Mg2Al3InTe8 (Pm)

Mg2Al3InTe8 was derived from MgGa2Te4 (I-42m) by rearranging the Mg and Ga atoms into a pattern of space group Ama2, then replacing Ga by Al, then replacing 25% of the Al by In in an ordered pattern.

Method
We optimised the atoms and lattice with plane-wave HSE06 in VASP, keeping the symmetry. For comparison we relaxed it with r2SCAN (VASP) and the machine-learned potential PET-OMAD-S.

Computing times, on virtual CPUs of a shared AMD EPYC server
Method | k-points | One run
HSE06 (VASP) | 2×2×2 | 3.7 min on 12 CPUs
r2SCAN (VASP) | 4×4×3 | 4.8 min on 4 CPUs
MGGAC (VASP) | 4×4×3 | 6.5 min on 2 CPUs
sX-LDA (VASP) | 2×2×2 | 7.5 min on 8 CPUs
PET-OMAD-S | n/a | under 1 s on 1 CPU
One run is the wall time to compute the 14-atom cell from scratch, at fixed geometry with those k-points, plus any analysis of its bands, orbitals and charges, which differs between methods. Semilocal runs correct the energies, forces and stresses of HSE06 (VASP) and sX-LDA (VASP) for a coarse k-mesh, and a single run's time leaves them out.

Spin-orbit coupling is left out of the properties listed below, though the crystal holds Te. The HSE06 k-mesh is coarse, which can put its gap about 0.05 eV off.

Structure
The crystal is monoclinic (Pm). Its primitive cell in fractional coordinates:
a, b, c = 7.557, 7.536, 8.708 Å; α, β, γ = 90°, 90°, 71°
In 0.0193 0.9763 0
Al 0.4808 0.5199 0.5
Al 0.491 0.9965 0.746
Al 0.491 0.9965 0.254
Mg 0.0055 0.5055 0.2535
Mg 0.0055 0.5055 0.7465
Te 0.1692 0.5946 0
Te 0.625 0.1359 0.5
Te 0.1262 0.1133 0.2719
Te 0.6111 0.6276 0.753
Te 0.6148 0.1268 0
Te 0.123 0.6608 0.5
Te 0.6111 0.6276 0.247
Te 0.1262 0.1133 0.7281

Properties
Property | Method and value
Band gap (eV) | HSE06 gives 1.72, r2SCAN gives 1.38
Formation energy (eV/atom) | HSE06 gives −0.663, r2SCAN gives −0.662, PET-OMAD-S gives −0.472
Volume per atom (Å³) | HSE06 gives 33.49, r2SCAN gives 33.65, PET-OMAD-S gives 32.27
Bulk modulus (GPa) | PET-OMAD-S gives 28

In HSE06 the gap is direct in this ordered cell; the valence edge is mainly Te p; the conduction edge is mainly Al s and Te s.

Stability
At 0 K, PET-OMAD-S finds no imaginary vibration at the zone centre. Its HSE06 energy of mixing from MgAl2Te4 and MgIn2Te4 in the Ama2 structure is +5 meV/atom.